Relaxed structures: Ge8S3Se4Te

One point defect at a time was put into Ge8S3Se4Te: S vacancy (site 3 of 3); Ge vacancy (site 4 of 8); Se vacancy (site 4 of 4). The perfect cell has 32 atoms. Its lattice was held, and the atoms relaxed.

A neutral S vacancy (site 3 of 3) in Ge8S3Se4Te (Pm), 32-atom cell, relaxed in r2SCAN+rVV10:
31
Lattice="0 7.5429 0 -9.0396 0 -0.0094 0.0124 3.7715 10.9908" pbc="T T T"
Ge -4.451 5.224 1.333
Ge -8.41 5.608 1.26
Ge -0.062 1.582 1.57
Se -6.589 3.803 1.57
Se -6.99 7.651 1.626
Ge -3.443 1.414 1.683
S -2.576 3.633 1.689
S -4.572 5.739 3.715
Se -0.228 5.804 3.678
Ge -1.791 7.834 3.726
S -4.614 1.856 3.782
Se -0.075 2.116 3.982
Ge -1.931 3.959 4.035
Ge -6.099 3.809 4.073
Ge -6.198 7.565 4.075
Ge -2.518 5.659 6.84
Ge -2.513 9.45 6.833
Ge -7.347 5.681 6.937
Ge -7.364 9.427 6.939
Te -4.465 3.789 6.982
Te -4.433 7.56 6.975
S -8.889 3.788 7.231
S -8.911 7.556 7.239
Se -6.745 5.683 9.418
Se -2.13 5.662 9.36
Se -6.744 9.444 9.421
Se -2.118 9.449 9.359
Ge -0.418 3.782 9.59
Ge -5.039 7.556 9.632
Ge -0.411 7.559 9.625
Ge -5.036 3.8 9.686

A neutral S vacancy (site 3 of 3) in Ge8S3Se4Te (Pm), 32-atom cell, relaxed in rVV10:
31
Lattice="0 7.8337 0 -8.9301 0 -0.002 0.0031 3.9168 11.2813" pbc="T T T"
Ge -8.32 5.85 1.331
Ge -4.313 5.489 1.421
Ge -3.39 1.573 1.649
Ge -8.924 1.709 1.639
Se -6.475 3.956 1.551
Se -6.813 7.935 1.605
S -2.416 3.818 1.722
S -4.449 5.937 3.833
Se -0.118 6.025 3.849
Ge -1.777 8.11 3.84
S -4.47 1.934 3.86
Se 0.001 2.152 4.137
Ge -6.031 3.926 4.122
Ge -1.856 4.115 4.142
Ge -6.093 7.858 4.125
Ge -2.493 9.791 7.037
Te -4.479 3.922 7.134
Ge -2.496 5.871 7.065
Te -4.462 7.834 7.102
Ge -7.318 5.891 7.153
Ge -7.327 9.781 7.167
S -8.89 3.921 7.419
S -8.907 7.838 7.457
Se -2.211 9.805 9.645
Se -6.735 5.887 9.694
Se -2.213 5.873 9.67
Se -6.721 9.797 9.705
Ge -0.46 3.911 9.836
Ge -4.977 7.82 9.846
Ge -4.984 3.939 9.92
Ge -0.461 7.854 9.895

A neutral Ge vacancy (site 4 of 8) in Ge8S3Se4Te (Pm), 32-atom cell, relaxed in r2SCAN+rVV10:
31
Lattice="0 7.5429 0 -9.0396 0 -0.0094 0.0124 3.7715 10.9908" pbc="T T T"
Ge -8.5 1.886 1.328
Ge -3.949 1.886 1.405
Ge -8.528 5.657 1.364
Ge -3.973 5.657 1.421
Se -6.806 3.771 1.57
Se -6.806 7.544 1.57
S -2.396 3.768 1.729
S -2.396 7.546 1.729
S -4.603 1.886 3.734
S -4.591 5.657 3.75
Se -0.082 1.886 3.82
Se -0.059 5.657 3.849
Ge -6.149 3.766 4.059
Ge -1.798 3.788 4.054
Ge -6.149 7.548 4.059
Ge -1.798 7.527 4.054
Ge -7.667 9.429 6.81
Te -4.252 3.695 6.99
Ge -2.458 5.657 6.966
Te -4.252 7.619 6.99
S -0.327 3.553 7.165
S -0.327 7.761 7.165
Ge -2.231 9.429 7.336
Se -6.736 5.657 8.929
Se -6.843 9.429 9.294
Se -2.1 5.657 9.454
Ge -5.193 3.828 9.648
Ge -0.332 3.809 9.574
Ge -5.193 7.486 9.648
Ge -0.332 7.505 9.574
Se -2.074 9.429 9.741

A neutral Ge vacancy (site 4 of 8) in Ge8S3Se4Te (Pm), 32-atom cell, relaxed in rVV10:
31
Lattice="0 7.8337 0 -8.9301 0 -0.002 0.0031 3.9168 11.2813" pbc="T T T"
Ge -8.392 1.958 1.401
Ge -3.845 1.958 1.487
Ge -8.426 5.875 1.455
Ge -3.882 5.875 1.513
Se -6.651 3.912 1.56
Se -6.651 7.838 1.56
S -2.257 3.923 1.76
S -2.257 7.827 1.76
S -4.447 1.958 3.871
S -4.462 5.875 3.898
Se -8.911 1.958 3.971
Se -8.863 5.875 4.023
Ge -6.05 3.908 4.134
Ge -6.05 7.843 4.134
Ge -1.732 3.939 4.158
Ge -1.732 7.812 4.158
Ge -7.563 9.792 7.037
Te -4.347 3.858 7.138
Ge -2.487 5.875 7.105
Te -4.347 7.892 7.138
S -0.368 3.673 7.347
S -0.368 8.077 7.347
Ge -2.317 9.792 7.53
Se -6.763 5.875 9.165
Se -6.823 9.792 9.607
Se -2.195 5.875 9.676
Ge -0.391 3.963 9.803
Ge -0.391 7.788 9.803
Ge -5.157 3.993 9.901
Ge -5.157 7.757 9.901
Se -2.177 9.792 9.996

A neutral Se vacancy (site 4 of 4) in Ge8S3Se4Te (Pm), 32-atom cell, relaxed in r2SCAN+rVV10:
31
Lattice="0 7.5429 0 -9.0396 0 -0.0094 0.0124 3.7715 10.9908" pbc="T T T"
Ge -8.594 1.886 1.366
Ge -3.989 5.657 1.383
Ge -3.985 1.886 1.479
Se -6.983 3.837 1.633
Ge -8.816 5.657 1.581
Se -6.983 7.477 1.633
S -2.415 3.79 1.742
S -2.415 7.524 1.742
S -4.661 5.657 3.699
S -4.66 1.886 3.768
Se -0.117 1.886 3.85
Ge -1.452 4.114 3.885
Ge -1.452 7.2 3.885
Ge -6.226 3.788 4.064
Ge -6.226 7.527 4.064
Ge -2.557 9.429 6.764
Ge -2.513 5.657 6.896
Ge -7.377 9.429 6.924
Te -4.468 3.786 6.965
Ge -7.372 5.657 6.952
Te -4.468 7.529 6.965
S -8.922 3.781 7.226
S -8.922 7.534 7.226
Se -2.157 9.429 9.284
Se -6.76 5.657 9.436
Se -2.16 5.657 9.417
Se -6.773 9.429 9.407
Ge -0.451 3.755 9.617
Ge -0.451 7.559 9.617
Ge -5.065 3.761 9.66
Ge -5.065 7.553 9.66

A neutral Se vacancy (site 4 of 4) in Ge8S3Se4Te (Pm), 32-atom cell, relaxed in rVV10:
31
Lattice="0 7.8337 0 -8.9301 0 -0.002 0.0031 3.9168 11.2813" pbc="T T T"
Ge -8.48 1.958 1.44
Ge -3.917 5.875 1.454
Ge -3.911 1.958 1.552
Se -6.828 3.985 1.637
Se -6.828 7.766 1.637
Ge -8.707 5.875 1.682
S -2.298 3.93 1.775
S -2.298 7.82 1.775
S -4.513 5.875 3.829
S -4.509 1.958 3.905
Se -0.038 1.958 4.004
Ge -1.459 4.227 4.019
Ge -1.459 7.524 4.019
Ge -6.119 3.925 4.142
Ge -6.119 7.825 4.142
Ge -2.519 9.792 6.967
Te -4.479 3.926 7.121
Ge -7.325 5.875 7.141
Ge -2.495 5.875 7.082
Te -4.479 7.825 7.121
Ge -7.327 9.792 7.128
S -8.905 3.927 7.392
S -8.905 7.824 7.392
Se -2.221 9.792 9.57
Se -6.74 5.875 9.695
Se -2.232 5.875 9.674
Se -6.763 9.792 9.682
Ge -0.477 3.902 9.844
Ge -0.477 7.849 9.844
Ge -5.012 3.907 9.892
Ge -5.012 7.843 9.892
